Monoclinic CuAgSn2Zn2Mn2Se8 from first principles

CuAgSn2Zn2Mn2Se8 was derived from CuSnZnMnSe4 (I-4) by replacing 50% of the Cu by Ag in an ordered pattern.

Method
Our DFT code relaxed the cell in PBEsol, with our DFT code's soft PAW datasets, plane waves to 420 eV, Gaussian smearing of 0.1 eV. A copy was also relaxed with the hybrid HSE06 (our DFT code) and the machine-learned potential SevenNet-0.

Computing times, on virtual CPUs of a shared AMD EPYC server
Method | k-points | One run
PBEsol (our DFT code) | 5×5×4 | 3 min on 4 CPUs
r2SCAN (VASP) | 5×5×4 | not given
OFR2 (VASP) | 5×5×4 | not given
HSE06 (our DFT code) | 5×5×4 | 5.1 min on 16 CPUs
SevenNet-0 | n/a | under 1 s on 1 CPU
PBEsol+DMFT (w2dynamics) | 6×6×4 | not given
One run is the wall time to compute the 16-atom cell from scratch, at fixed geometry with those k-points, plus any analysis of its bands, orbitals and charges, which differs between methods. DMFT's k-points and times are for primitive cells, which can have fewer atoms, and one run covers its bands and all the iterations of its loop.

The formation energy's elemental references include antiferromagnetic fcc Mn. HSE06 tends to make a metal's bands too wide and its moments too large, so a GGA is often nearer to measurement. Bulk CuAgSn2Zn2Mn2Se8 was computed with parallel spins. At its relaxed geometry under PBEsol, one antiparallel start ends about 50 meV per magnetic atom higher, and no other order was tried.

Structure
The crystal is monoclinic (C2). Its primitive cell in POSCAR format:
CuAgSn2Zn2Mn2Se8
1.0
2.9061 2.9101 -5.8632
2.9061 2.9101 5.8632
5.8157 -5.8239 0
Mn Ag Cu Zn Se Sn
2 1 1 2 8 2
Direct
0.0007 0.5008 0.7448
0.4992 0.9993 0.2552
0.004 0.996 0
0.4965 0.5035 0.5
0.0001 0.5006 0.2589
0.4994 0.9999 0.7411
0.3654 0.6352 0.7217
0.8645 0.1361 0.2442
0.8988 0.6125 0.0019
0.4048 0.1497 0.4987
0.3648 0.6346 0.2783
0.8639 0.1355 0.7558
0.3875 0.1012 0.9981
0.8503 0.5952 0.5013
0.4967 0.5033 0
0.0034 0.9966 0.5

Stability
At 0 K, SevenNet-0 finds no imaginary vibration at the zone centre.

Properties
Property | PBEsol | HSE06 | SevenNet-0
Formation energy (eV/atom) | −0.317 | −0.586 | −0.431
Spin moment per atom (μB) | 0.53 | 0.52 | n/a
Volume per atom (Å³) | 24.81 | 26.31 | 26.42
Bulk modulus (GPa) | n/a | n/a | 45

It has no band gap in PBEsol. It has none in HSE06 either. Dynamical mean-field theory (PBEsol+DMFT in w2dynamics; U = 6 eV and J = 0.76 eV on Mn d; a static U of 3 eV on Se p) describes the paramagnet at 600 K. Such results depend on U and J, and some true Mott insulators stay metals. The paramagnet is a bad metal with frozen moments, and no quasiparticles at the Fermi level. It has unscreened d moments of up to 4.3 μB.